Relaxed structures from a DFT study of interstitial H in InSb (F-43m)

They can include metastable forms and reference structures, such as a clean host or a free molecule. Learned potentials proposed many of the starting structures, and made any amorphous part.

A periodic cell (HIn27Sb27, charge +1), relaxed in r2SCAN+rVV10:
55
Lattice="9.7811 0 -9.7811 0 9.7811 -9.7811 9.7811 9.7811 0" pbc="T T T"
H 18.579 18.771 -18.815
Sb 11.46 11.445 -17.87
Sb 14.651 14.645 -17.939
Sb 17.683 17.68 -17.763
Sb 11.435 8.166 -14.67
Sb 8.156 11.392 -14.697
Sb 14.681 11.431 -14.685
Sb 11.406 14.671 -14.683
Sb 17.925 14.689 -14.716
Sb 14.635 17.908 -14.68
In 13.037 13.045 -13.054
In 16.303 16.305 -13.063
In 9.781 9.78 -13.05
Sb 14.647 8.158 -11.454
Sb 17.868 11.466 -11.501
Sb 8.149 14.636 -11.462
Sb 11.422 17.888 -11.463
Sb 11.405 4.875 -11.437
Sb 8.148 8.146 -11.44
Sb 4.874 11.396 -11.443
Sb 11.411 11.413 -11.433
Sb 14.668 14.679 -11.44
In 6.514 3.295 -9.787
In 3.29 6.531 -9.786
In 9.789 6.528 -9.82
In 6.529 9.79 -9.821
In 13.028 9.777 -9.804
In 9.777 13.036 -9.804
Sb 8.164 4.902 -8.184
Sb 11.407 8.146 -8.18
Sb 4.918 8.156 -8.179
Sb 8.152 11.406 -8.182
Sb 14.667 11.41 -8.199
Sb 11.432 14.658 -8.2
In 6.52 6.504 -6.552
In 13.018 6.513 -6.55
In 9.785 9.784 -6.557
In 6.537 13.031 -6.551
In 13.045 13.03 -6.552
In 9.752 3.287 -6.523
In 0.099 6.484 -6.502
In 3.314 9.754 -6.52
In 16.215 9.818 -6.48
Sb 4.893 4.874 -4.927
Sb 8.147 8.147 -4.945
Sb 11.406 11.407 -4.924
In 6.506 3.233 -3.301
In 3.266 6.488 -3.288
In 9.742 6.517 -3.306
In 6.514 9.748 -3.317
In 13.031 9.774 -3.297
In 9.782 13.069 -3.324
In 0.297 0.342 -0.317
In 6.426 6.422 -0.12
In 3.267 3.258 -0.029

A periodic cell (HIn27Sb27, charge -1), relaxed in r2SCAN+rVV10:
55
Lattice="9.7811 0 -9.7811 0 9.7811 -9.7811 9.7811 9.7811 0" pbc="T T T"
In 12.938 12.94 -19.467
In 16.32 16.33 -19.514
Sb 11.13 11.174 -18.208
Sb 14.625 14.645 -17.959
Sb 17.884 17.895 -17.769
In 12.921 9.9 -16.419
In 9.875 12.945 -16.399
In 16.272 13.072 -16.294
In 13.061 16.281 -16.281
In 9.821 6.526 -16.223
In 6.537 9.833 -16.203
Sb 11.456 8.2 -14.652
Sb 14.619 11.412 -14.719
Sb 11.383 14.651 -14.713
Sb 8.196 11.476 -14.633
Sb 17.939 14.664 -14.65
Sb 14.689 17.932 -14.647
In 13.044 13.072 -13.068
In 9.84 3.326 -13.01
In 6.549 6.533 -13.011
In 13.088 6.59 -12.994
In 3.353 9.836 -13.021
In 9.803 9.803 -13.017
In 16.305 9.877 -13.035
In 6.576 13.107 -12.985
In 9.828 16.337 -13.019
Sb 11.473 4.928 -11.369
Sb 8.175 8.168 -11.383
Sb 14.72 8.213 -11.37
Sb 11.442 11.44 -11.39
Sb 4.928 11.476 -11.363
Sb 17.919 11.537 -11.418
Sb 8.205 14.718 -11.357
Sb 14.689 14.666 -11.403
Sb 11.564 17.907 -11.449
In 9.808 6.539 -9.75
In 6.542 9.803 -9.756
In 6.544 3.328 -9.719
In 3.335 6.53 -9.743
In 13.066 9.815 -9.744
In 9.814 13.059 -9.744
Sb 8.19 4.927 -8.085
Sb 4.906 8.2 -8.102
Sb 11.441 8.173 -8.117
Sb 8.168 11.441 -8.116
Sb 14.705 11.439 -8.106
Sb 11.445 14.704 -8.117
In 3.301 3.304 -6.478
In 6.563 6.589 -6.471
In 9.814 9.816 -6.492
Sb 11.453 11.442 -4.855
Sb 4.93 4.942 -4.846
Sb 8.187 8.213 -4.841
H 8.244 8.131 -1.532
In 9.275 9.244 -0.491

A periodic cell (HIn27Sb27, atomic moments summing to 0.5 μB), relaxed in r2SCAN+rVV10:
55
Lattice="9.7811 0 -9.7811 0 9.7811 -9.7811 9.7811 9.7811 0" pbc="T T T"
H 18.668 18.578 -18.815
Sb 14.619 14.609 -17.975
Sb 11.429 11.448 -17.926
Sb 17.545 17.584 -17.592
Sb 11.419 8.162 -14.693
Sb 8.163 11.419 -14.689
Sb 14.678 11.418 -14.692
Sb 11.411 14.683 -14.688
Sb 17.934 14.651 -14.689
Sb 14.671 17.913 -14.712
In 9.781 9.779 -13.056
In 13.045 13.049 -13.066
In 16.312 16.305 -13.083
Sb 11.408 4.887 -11.455
Sb 4.875 11.399 -11.466
Sb 17.919 11.475 -11.479
Sb 8.153 14.679 -11.451
Sb 11.468 17.942 -11.491
Sb 8.144 8.148 -11.438
Sb 14.669 8.156 -11.45
Sb 11.412 11.42 -11.438
Sb 14.673 14.688 -11.446
In 6.526 3.293 -9.813
In 3.278 6.549 -9.816
In 9.79 6.522 -9.819
In 6.517 9.8 -9.821
In 13.032 9.773 -9.813
In 9.773 13.049 -9.81
Sb 8.154 4.907 -8.177
Sb 11.414 8.143 -8.178
Sb 4.9 8.167 -8.178
Sb 8.15 11.414 -8.182
Sb 14.662 11.429 -8.211
Sb 11.419 14.688 -8.206
In 13.049 6.504 -6.56
In 9.794 9.795 -6.557
In 6.52 13.049 -6.553
In 13.041 13.055 -6.571
In 6.442 0.073 -6.482
In 9.776 3.287 -6.538
In 0.047 6.465 -6.485
In 6.527 6.537 -6.544
In 3.274 9.791 -6.545
Sb 4.895 4.89 -4.931
Sb 8.16 8.167 -4.923
Sb 11.429 11.415 -4.931
In 6.518 3.262 -3.288
In 3.266 6.515 -3.295
In 9.785 6.547 -3.286
In 6.536 9.791 -3.286
In 13.06 9.756 -3.335
In 9.788 13.046 -3.32
In 0.186 0.188 -0.225
In 3.24 3.234 -0.053
In 6.424 6.431 -0.066

A periodic cell (HIn27Sb27, charge +1), relaxed in r2SCAN+rVV10:
55
Lattice="9.7811 0 -9.7811 0 9.7811 -9.7811 9.7811 9.7811 0" pbc="T T T"
Sb 11.42 11.417 -17.961
Sb 14.681 14.692 -17.961
Sb 17.949 17.92 -17.958
In 9.793 6.539 -16.303
In 6.568 9.773 -16.307
Sb 11.434 8.171 -14.722
Sb 8.189 11.416 -14.714
Sb 14.686 11.423 -14.708
Sb 11.427 14.681 -14.708
Sb 17.936 14.673 -14.702
Sb 14.698 17.922 -14.707
In 9.798 9.779 -13.084
In 6.577 13.027 -13.07
In 13.066 13.063 -13.084
In 16.318 16.3 -13.063
In 3.367 9.749 -13.002
In 9.662 3.305 -12.938
Sb 14.685 8.136 -11.469
Sb 8.17 8.152 -11.458
Sb 11.425 11.422 -11.48
Sb 8.162 14.707 -11.459
Sb 11.413 17.944 -11.451
Sb 11.429 4.889 -11.44
Sb 4.927 11.448 -11.416
Sb 17.88 11.378 -11.379
Sb 14.683 14.674 -11.434
In 13.028 9.769 -9.875
In 9.777 13.032 -9.872
In 9.784 6.519 -9.828
In 0.018 9.78 -9.793
In 6.539 9.764 -9.824
In 16.28 13.04 -9.783
In 13.056 16.335 -9.84
Sb 11.357 14.723 -8.254
Sb 8.159 4.888 -8.191
Sb 11.434 8.144 -8.216
Sb 4.902 8.152 -8.187
Sb 14.672 11.345 -8.188
Sb 8.133 11.446 -8.22
In 3.568 3.615 -6.852
In 9.764 9.784 -6.667
In 9.802 3.28 -6.56
In 13.048 6.535 -6.551
In 6.585 6.575 -6.564
In 3.287 9.802 -6.565
In 6.521 13.061 -6.551
H 12.151 12.418 -5.502
Sb 4.984 4.959 -4.875
Sb 8.197 8.195 -4.928
Sb 11.182 11.213 -4.662
In 3.243 6.535 -3.304
In 9.803 6.535 -3.312
In 6.522 9.787 -3.308
In 3.268 3.276 -0.011
In 6.527 6.534 -0.03

A periodic cell (HIn27Sb27, charge +1), relaxed in r2SCAN+rVV10:
55
Lattice="9.7811 0 -9.7811 0 9.7811 -9.7811 9.7811 9.7811 0" pbc="T T T"
In 16.313 16.308 -19.554
Sb 11.508 11.336 -17.976
Sb 14.698 14.664 -17.932
Sb 17.948 17.925 -17.931
In 9.94 12.897 -16.266
In 13.075 16.288 -16.304
In 16.32 19.548 -16.309
Sb 11.457 8.133 -14.688
Sb 8.184 11.378 -14.688
Sb 14.703 11.4 -14.671
Sb 11.446 14.656 -14.675
Sb 17.945 14.677 -14.672
Sb 14.684 17.931 -14.678
In 3.288 9.787 -13.052
In 9.819 9.755 -13.06
In 6.597 13.043 -13.052
In 16.313 16.299 -13.055
In 9.784 3.296 -13.016
In 16.32 9.853 -12.954
In 13.053 13.008 -13.044
In 9.81 16.256 -13.023
Sb 11.461 4.892 -11.411
Sb 8.166 8.142 -11.438
Sb 14.689 8.161 -11.394
Sb 4.934 11.418 -11.449
Sb 11.415 11.395 -11.418
Sb 8.168 14.67 -11.39
Sb 14.655 14.687 -11.439
Sb 11.42 17.944 -11.436
Sb 17.956 11.474 -11.34
In 9.874 6.592 -9.835
In 6.582 9.815 -9.818
In 13.034 9.776 -9.779
In 3.318 13.038 -9.798
In 9.796 13.022 -9.784
In 16.175 13.024 -9.777
In 13.005 16.278 -9.805
In 9.786 19.545 -9.785
Sb 8.42 4.639 -8.355
Sb 4.912 8.148 -8.25
Sb 11.397 14.67 -8.155
Sb 11.434 8.162 -8.111
Sb 8.164 11.419 -8.141
Sb 14.637 11.386 -8.109
H 7.723 5.655 -7.092
In 0.012 6.527 -6.514
In 3.337 9.741 -6.524
In 9.808 9.823 -6.511
In 6.539 13.047 -6.51
In 13.007 13.047 -6.52
In 6.282 6.846 -6.211
Sb 4.882 4.85 -4.862
Sb 8.228 8.239 -4.781
Sb 11.412 11.434 -4.849
In 3.291 6.529 -3.243

A periodic cell (HIn27Sb27, charge -1), relaxed in r2SCAN+rVV10:
55
Lattice="9.7811 0 -9.7811 0 9.7811 -9.7811 9.7811 9.7811 0" pbc="T T T"
Sb 14.749 14.656 -17.965
Sb 11.407 11.453 -17.912
Sb 17.92 17.976 -17.911
In 9.803 6.578 -16.29
In 13.052 9.835 -16.268
In 13.372 16.036 -15.943
Sb 14.667 11.492 -14.659
Sb 17.978 14.647 -14.74
Sb 14.656 18.182 -14.657
Sb 11.416 8.2 -14.641
Sb 8.19 11.454 -14.634
Sb 11.342 14.665 -14.568
H 14.656 15.012 -14.639
In 15.872 15.959 -13.426
In 9.784 3.316 -13.014
In 13.035 6.532 -13.022
In 9.668 9.689 -12.965
In 16.279 9.836 -13.046
In 12.968 13.006 -12.967
In 6.519 13.06 -13.016
Sb 7.933 7.924 -11.607
Sb 11.38 4.957 -11.368
Sb 14.65 8.203 -11.408
Sb 11.356 11.311 -11.37
Sb 17.917 11.455 -11.404
Sb 8.149 14.691 -11.377
Sb 11.402 17.975 -11.394
Sb 4.905 11.449 -11.347
Sb 14.562 14.645 -11.32
In 6.571 9.685 -9.872
In 9.77 0.045 -9.764
In 6.523 3.308 -9.754
In 13.026 3.317 -9.765
In 16.301 6.581 -9.795
In 9.755 6.713 -9.784
In 9.773 13.009 -9.768
In 3.225 6.574 -9.715
In 12.972 9.71 -9.681
Sb 8.167 4.958 -8.161
Sb 8.179 11.299 -8.187
Sb 14.637 11.448 -8.177
Sb 4.893 8.199 -8.127
Sb 11.379 14.684 -8.137
Sb 11.567 7.955 -7.978
In 9.866 9.702 -6.565
In 6.588 12.994 -6.578
In 6.548 0.135 -6.535
In 3.247 3.281 -6.504
In 9.772 3.319 -6.515
In 6.512 6.534 -6.507
Sb 4.885 4.901 -4.874
Sb 8.131 8.199 -4.892
Sb 11.356 11.447 -4.896
In 3.214 0.133 -3.205
In 9.729 6.581 -3.223

A periodic cell (HIn64Sb64, charge +1), relaxed in r2SCAN+rVV10:
129
Lattice="-13.0415 0 13.0415 0 13.0415 13.0415 -13.0415 13.0415 0" pbc="T T T"
In -3.26 3.285 0.027
In -3.347 0.059 3.34
In -6.52 3.266 3.259
In -0.032 3.286 3.271
In -9.765 6.52 3.263
In -3.266 6.527 3.273
In -12.959 9.728 3.319
In -6.507 9.777 3.274
In -9.744 13.019 3.273
Sb -4.888 4.884 4.891
Sb -8.143 8.15 4.893
Sb -11.392 11.426 4.907
Sb -14.665 14.671 4.9
In -6.54 0.012 6.536
In -9.778 3.264 6.516
In -3.265 3.259 6.525
In -13.028 6.524 6.521
In -6.519 6.513 6.521
In -16.296 9.783 6.535
In -9.766 9.778 6.527
In -3.269 9.773 6.515
In -13.039 13.042 6.532
In -6.515 13.044 6.526
In -9.781 16.299 6.528
In -13.047 19.561 6.53
Sb -8.148 4.886 8.15
Sb -4.893 8.146 8.148
Sb -8.146 11.416 8.149
Sb -11.401 8.151 8.15
Sb -14.664 11.412 8.155
Sb -17.932 14.67 8.154
Sb -11.408 14.669 8.155
Sb -14.674 17.925 8.153
In -13.034 3.297 9.748
In -9.764 0.005 9.761
In -16.298 6.525 9.793
In -9.778 6.514 9.78
In -3.269 6.512 9.771
In -19.554 9.787 9.792
In -13.03 9.782 9.782
In -6.524 9.778 9.769
In -0.039 9.779 9.761
In -16.296 13.045 9.784
In -9.778 13.038 9.783
In -3.262 13.017 9.759
In -19.565 16.298 9.784
In -13.039 16.302 9.783
In -6.518 16.305 9.786
In -9.781 19.567 9.788
Sb -11.408 4.889 11.415
Sb -8.15 8.149 11.402
Sb -14.666 8.157 11.413
Sb -17.923 11.414 11.417
Sb -11.406 11.411 11.414
Sb -4.902 11.42 11.398
Sb -21.196 14.671 11.416
Sb -14.666 14.673 11.413
Sb -8.149 14.673 11.408
Sb -17.933 17.928 11.409
Sb -11.407 17.932 11.411
Sb -14.669 21.176 11.404
In -12.746 0.3 12.75
In -19.557 6.529 13.045
In -13.034 6.53 13.037
In -6.543 6.502 13.03
In -3.356 9.692 12.974
In -9.78 9.774 13.037
In -13.036 13.044 13.043
In -6.531 13.039 13.037
In -19.55 13.053 13.039
In -22.802 16.322 13.048
In -16.3 16.303 13.039
In -9.775 16.306 13.04
In -13.042 19.555 13.04
In -22.791 9.784 13.071
In -16.296 9.783 13.05
H -13.99 25.271 13.844
Sb -14.672 4.914 14.675
Sb -17.927 8.152 14.677
Sb -11.411 8.152 14.675
Sb -21.163 11.413 14.676
Sb -14.666 11.415 14.673
Sb -8.155 11.411 14.665
Sb -24.412 14.711 14.734
Sb -17.926 14.675 14.675
Sb -11.405 14.677 14.668
Sb -4.9 14.676 14.657
Sb -21.191 17.933 14.69
Sb -14.667 17.929 14.671
Sb -8.144 17.935 14.668
Sb -17.97 21.154 14.684
Sb -11.395 21.18 14.656
Sb -14.916 24.224 14.891
In -9.795 6.519 16.312
In -13.046 9.78 16.305
In -6.54 9.78 16.301
In -16.3 13.04 16.304
In -9.783 13.044 16.298
In -19.554 16.298 16.31
In -13.034 16.304 16.303
In -16.295 19.555 16.302
Sb -14.67 8.148 17.938
Sb -17.929 11.415 17.938
Sb -11.414 11.414 17.928
Sb -21.186 14.673 17.94
Sb -14.67 14.675 17.928
Sb -8.152 14.674 17.925
Sb -24.459 17.925 17.942
Sb -17.929 17.932 17.937
Sb -11.404 17.937 17.928
Sb -21.201 21.188 17.94
Sb -14.671 21.187 17.942
Sb -17.966 24.437 17.965
In -9.798 9.778 19.564
In -13.037 13.052 19.554
In -16.302 16.296 19.564
In -19.561 19.564 19.568
Sb -14.674 11.413 21.168
Sb -17.931 14.671 21.2
Sb -11.41 14.675 21.19
Sb -21.193 17.933 21.197
Sb -14.678 17.948 21.178
Sb -24.462 21.191 21.204
Sb -17.93 21.192 21.201
Sb -21.192 24.44 21.19
Sb -14.714 14.725 24.4
Sb -24.416 24.399 24.414
Sb -17.928 17.932 24.459
Sb -21.19 21.196 24.456

A periodic cell (HIn64Sb64, charge +1), relaxed in r2SCAN+rVV10:
129
Lattice="-13.0415 0 13.0415 0 13.0415 13.0415 -13.0415 13.0415 0" pbc="T T T"
In -3.268 3.262 0.011
In -9.763 9.772 0.013
In -13.045 13.043 0.026
In -3.275 6.509 3.246
In -6.53 9.771 3.241
In -0.004 3.261 3.265
In -9.776 6.52 3.255
In -13.036 9.782 3.266
In -16.303 13.043 3.268
In -9.782 13.041 3.262
Sb -4.895 4.887 4.887
Sb -8.153 8.156 4.884
Sb -11.411 11.417 4.891
Sb -14.671 14.673 4.892
In -3.319 9.74 6.424
In -6.505 0.01 6.514
In -9.733 3.308 6.511
In -3.258 3.266 6.514
In -13.032 6.534 6.511
In -6.512 6.533 6.504
In -16.299 9.78 6.527
In -9.783 9.783 6.511
In -13.041 13.044 6.519
In -6.545 13.045 6.524
In -9.787 16.303 6.525
In -13.043 19.556 6.522
Sb -11.408 8.157 8.147
Sb -4.891 8.158 8.149
Sb -14.669 11.415 8.147
Sb -8.161 11.412 8.15
Sb -17.923 14.678 8.149
Sb -14.67 17.935 8.147
Sb -8.124 4.92 8.159
Sb -11.414 14.674 8.151
In -13.072 3.283 9.788
In -16.312 6.52 9.791
In -9.794 6.517 9.777
In -3.253 6.525 9.769
In -19.55 9.766 9.791
In -13.046 9.781 9.774
In -6.537 9.779 9.773
In -22.78 13.019 9.791
In -16.299 13.04 9.775
In -9.786 13.045 9.78
In -19.549 16.306 9.775
In -13.039 16.307 9.777
In -6.532 16.302 9.793
In -9.771 19.548 9.799
In -3.383 13.087 9.909
In -12.956 22.757 9.869
Sb -11.415 4.885 11.414
Sb -14.67 8.148 11.405
Sb -8.156 8.142 11.404
Sb -17.931 11.415 11.406
Sb -11.413 11.409 11.403
Sb -21.184 14.686 11.411
Sb -14.672 14.677 11.4
Sb -8.158 14.668 11.417
Sb -17.929 17.947 11.403
Sb -11.412 17.926 11.419
Sb -14.68 21.179 11.435
Sb -4.957 11.387 11.48
In -9.785 3.258 13.043
In -13.051 6.515 13.038
In -6.522 6.522 13.04
In -16.313 9.769 13.023
In -9.786 9.777 13.028
In -19.561 13.041 13.034
In -13.036 13.052 13.02
In -16.3 16.308 13.023
In -9.783 16.296 13.049
In -6.524 19.55 13.044
In -6.565 13.049 13.087
In -13.027 19.559 13.052
In -16.302 22.818 13.067
Sb -14.674 11.413 14.636
Sb -14.672 4.887 14.673
Sb -17.934 8.148 14.663
Sb -11.409 8.144 14.662
Sb -21.189 11.422 14.671
Sb -8.169 11.389 14.689
Sb -24.451 14.677 14.679
Sb -17.938 14.689 14.656
Sb -11.415 14.664 14.677
Sb -4.892 14.668 14.678
Sb -21.194 17.934 14.668
Sb -14.686 17.948 14.658
Sb -8.153 17.926 14.673
Sb -17.935 21.182 14.684
Sb -11.408 21.198 14.677
Sb -14.671 24.453 14.683
In -16.319 13.02 16.247
In -9.785 6.516 16.302
In -13.073 9.767 16.255
In -9.779 13.032 16.299
In -19.569 16.302 16.302
In -13.039 16.335 16.265
In -6.525 16.297 16.3
In -16.303 19.557 16.319
In -19.56 22.816 16.314
Sb -14.663 8.133 17.911
Sb -11.385 11.342 17.904
Sb -17.96 11.438 17.904
Sb -21.199 14.678 17.931
Sb -14.739 14.724 17.873
Sb -8.154 14.665 17.932
Sb -24.454 17.934 17.934
Sb -17.942 17.927 17.938
Sb -11.411 17.934 17.928
Sb -21.195 21.183 17.935
Sb -14.672 21.198 17.933
Sb -17.928 24.449 17.936
In -12.737 13.365 19.251
In -16.316 16.327 19.597
In -19.567 19.556 19.573
In -22.789 22.808 19.6
H -13.938 12.378 20.577
Sb -17.948 14.671 21.193
Sb -11.344 14.732 21.243
Sb -21.196 17.926 21.198
Sb -14.669 17.954 21.189
Sb -24.439 21.173 21.194
Sb -17.93 21.187 21.192
Sb -21.161 24.453 21.195
Sb -14.917 11.184 21.459
Sb -14.668 14.674 24.471
Sb -17.934 17.925 24.456
Sb -21.187 21.188 24.458
Sb -24.429 24.474 24.482

A periodic cell (HIn64Sb64, charge +1), relaxed in r2SCAN+rVV10:
129
Lattice="-13.0415 0 13.0415 0 13.0415 13.0415 -13.0415 13.0415 0" pbc="T T T"
In -3.276 3.271 0.005
Sb -4.629 4.64 4.685
Sb -8.183 8.184 4.809
Sb -11.395 11.398 4.868
Sb -14.609 14.609 4.867
H -5.449 5.664 5.853
In -13.058 6.529 6.527
In -9.784 9.786 6.515
In -12.998 13 6.531
In -6.526 13.053 6.53
In -9.779 16.291 6.52
In -16.175 16.178 6.581
In -6.824 6.843 6.828
Sb -11.399 8.144 8.143
Sb -14.661 11.398 8.147
Sb -8.149 11.407 8.149
Sb -8.191 4.841 8.196
Sb -4.845 8.22 8.227
Sb -17.927 14.647 8.154
Sb -11.404 14.664 8.155
Sb -14.65 17.932 8.16
In -13.058 3.266 9.791
In -16.307 6.523 9.782
In -9.802 6.524 9.811
In -13.029 9.773 9.775
In -6.531 9.834 9.843
In -16.285 13.022 9.784
In -9.782 13.028 9.784
In -3.262 13.051 9.787
In -19.517 16.296 9.797
In -13.034 16.285 9.791
In -6.533 16.299 9.783
In -16.293 19.531 9.804
In -9.781 19.551 9.78
Sb -11.411 4.881 11.42
Sb -14.662 8.146 11.403
Sb -8.155 8.155 11.421
Sb -17.924 11.401 11.404
Sb -11.411 11.403 11.413
Sb -4.881 11.445 11.45
Sb -21.177 14.669 11.395
Sb -14.668 14.661 11.412
Sb -8.155 14.665 11.412
Sb -17.927 17.932 11.437
Sb -11.414 17.928 11.41
Sb -14.668 21.192 11.404
In -13.04 0 13.038
In -13.02 6.533 13.032
In -16.286 9.779 13.028
In -19.547 13.04 13.027
In -13.041 13.029 13.04
In -22.799 16.298 13.033
In -16.29 16.287 13.048
In -9.799 16.282 13.031
In -13.044 19.556 13.037
In -16.304 22.808 13.04
In -6.526 6.529 13.052
In -9.786 9.784 13.054
In -6.534 13.06 13.067
Sb -14.637 4.882 14.646
Sb -8.176 17.944 14.647
Sb -17.931 8.15 14.652
Sb -11.411 8.157 14.684
Sb -21.183 11.409 14.652
Sb -14.669 11.403 14.672
Sb -8.158 11.417 14.682
Sb -24.436 14.667 14.658
Sb -17.927 14.665 14.669
Sb -11.421 14.667 14.671
Sb -4.894 14.685 14.694
Sb -21.187 17.93 14.674
Sb -14.674 17.934 14.669
Sb -17.935 21.195 14.678
Sb -11.421 21.202 14.659
Sb -14.676 24.452 14.661
In -16.214 6.582 16.232
In -19.522 9.813 16.278
In -13.042 9.787 16.311
In -6.533 9.778 16.304
In -22.805 13.039 16.29
In -16.289 13.045 16.295
In -9.803 13.034 16.301
In -26.057 16.296 16.293
In -19.551 16.299 16.299
In -13.056 16.293 16.293
In -6.626 16.257 16.269
In -9.828 19.535 16.28
In -22.82 19.56 16.3
In -16.307 19.557 16.301
In -13.055 22.822 16.296
In -16.31 26.067 16.3
Sb -17.931 11.435 17.934
Sb -11.419 11.414 17.944
Sb -21.188 14.672 17.927
Sb -14.673 14.672 17.937
Sb -24.445 17.928 17.933
Sb -17.934 17.933 17.934
Sb -11.442 17.933 17.93
Sb -21.197 21.189 17.934
Sb -14.678 21.193 17.928
Sb -17.936 24.445 17.931
Sb -14.661 8.162 17.959
Sb -8.182 14.652 17.96
In -9.825 16.301 19.547
In -16.299 9.817 19.551
In -9.786 9.777 19.56
In -13.043 13.049 19.57
In -16.305 16.303 19.562
In -26.064 19.556 19.564
In -19.566 19.559 19.562
In -16.304 22.818 19.563
In -19.56 26.065 19.561
Sb -14.67 11.42 21.203
Sb -17.933 14.677 21.198
Sb -11.421 14.679 21.207
Sb -21.196 17.927 21.189
Sb -14.678 17.934 21.195
Sb -24.449 21.191 21.199
Sb -17.935 21.19 21.19
Sb -21.194 24.446 21.189
In -13.037 9.782 22.82
In -9.776 13.041 22.813
In -19.561 22.818 22.818
Sb -17.939 17.931 24.448
Sb -21.195 21.189 24.445
Sb -24.449 24.458 24.448
Sb -14.681 14.679 24.468
In -19.564 19.56 26.068
In -22.82 22.819 26.071

A periodic cell (HIn27Sb27, charge +1), relaxed in r2SCAN+rVV10:
55
Lattice="9.7811 0 -9.7811 0 9.7811 -9.7811 9.7811 9.7811 0" pbc="T T T"
Sb 11.386 11.406 -17.951
Sb 17.906 17.925 -17.951
Sb 14.653 14.657 -17.931
In 13.021 9.82 -16.305
In 16.274 13.038 -16.29
In 13.04 16.281 -16.287
Sb 11.418 8.102 -14.725
Sb 14.65 11.415 -14.653
Sb 8.071 11.474 -14.743
Sb 11.396 14.674 -14.654
Sb 17.916 14.671 -14.682
Sb 14.658 17.933 -14.676
In 9.471 9.526 -13.337
In 6.536 6.55 -13.053
In 19.534 13.036 -13.055
In 13.011 6.491 -13.032
In 16.294 9.791 -13.038
In 13.142 13.165 -13.046
H 10.725 10.751 -12.405
Sb 8.115 14.68 -11.451
Sb 11.391 4.859 -11.419
Sb 14.67 8.119 -11.443
Sb 4.85 11.404 -11.426
Sb 17.92 11.411 -11.413
Sb 14.728 14.742 -11.369
Sb 11.398 17.933 -11.413
Sb 8.128 8.138 -11.345
Sb 11.649 11.634 -11.175
In 6.538 3.264 -9.774
In 13.028 3.255 -9.779
In 9.804 6.489 -9.773
In 16.279 6.5 -9.781
In 3.254 6.556 -9.77
In 6.475 9.816 -9.773
In 19.541 9.773 -9.792
In 13.097 9.67 -9.727
In 9.682 13.104 -9.739
Sb 14.65 11.433 -8.167
Sb 11.408 14.675 -8.166
Sb 8.142 4.904 -8.138
Sb 11.396 8.125 -8.125
Sb 4.875 8.175 -8.132
Sb 8.121 11.407 -8.137
In 16.258 9.769 -6.56
In 9.751 16.276 -6.561
In 9.802 3.277 -6.54
In 6.509 6.54 -6.518
In 9.77 9.786 -6.521
In 13.011 13.038 -6.52
Sb 4.862 4.901 -4.915
Sb 8.135 8.166 -4.894
Sb 11.39 11.409 -4.894
In 6.457 3.27 -3.258
In 9.767 6.543 -3.265
In 13.014 9.773 -3.275

A periodic cell (HIn27Sb27, charge +1), relaxed in HSE06:
55
Lattice="9.7811 0 -9.7811 0 9.7811 -9.7811 9.7811 9.7811 0" pbc="T T T"
H 18.573 18.752 -18.796
Sb 11.464 11.451 -17.875
Sb 14.652 14.648 -17.939
Sb 17.678 17.674 -17.75
Sb 11.434 8.164 -14.673
Sb 8.156 11.396 -14.694
Sb 14.679 11.43 -14.686
Sb 11.406 14.67 -14.684
Sb 17.921 14.687 -14.715
Sb 14.637 17.908 -14.68
In 9.781 9.779 -13.052
In 13.036 13.044 -13.054
In 16.304 16.307 -13.062
Sb 14.646 8.156 -11.456
Sb 17.87 11.469 -11.505
Sb 8.148 14.638 -11.46
Sb 11.432 17.888 -11.471
Sb 11.406 4.878 -11.437
Sb 8.15 8.148 -11.439
Sb 4.877 11.397 -11.442
Sb 11.409 11.413 -11.434
Sb 14.669 14.678 -11.441
In 6.513 3.292 -9.788
In 3.289 6.527 -9.786
In 9.789 6.527 -9.819
In 6.528 9.789 -9.819
In 13.027 9.776 -9.806
In 9.776 13.035 -9.805
Sb 8.161 4.902 -8.184
Sb 11.407 8.147 -8.181
Sb 4.916 8.154 -8.179
Sb 8.152 11.406 -8.183
Sb 14.664 11.411 -8.198
Sb 11.43 14.657 -8.198
In 9.786 9.784 -6.558
In 6.535 13.03 -6.552
In 13.045 13.031 -6.551
In 9.752 3.286 -6.525
In 0.098 6.477 -6.497
In 6.519 6.505 -6.55
In 13.018 6.514 -6.55
In 3.311 9.754 -6.522
In 16.213 9.822 -6.476
Sb 4.892 4.875 -4.927
Sb 8.148 8.149 -4.944
Sb 11.406 11.409 -4.925
In 6.505 3.235 -3.3
In 3.264 6.488 -3.29
In 9.743 6.516 -3.307
In 6.513 9.748 -3.317
In 13.035 9.779 -3.3
In 9.784 13.071 -3.326
In 0.31 0.349 -0.33
In 6.426 6.424 -0.119
In 3.269 3.262 -0.032
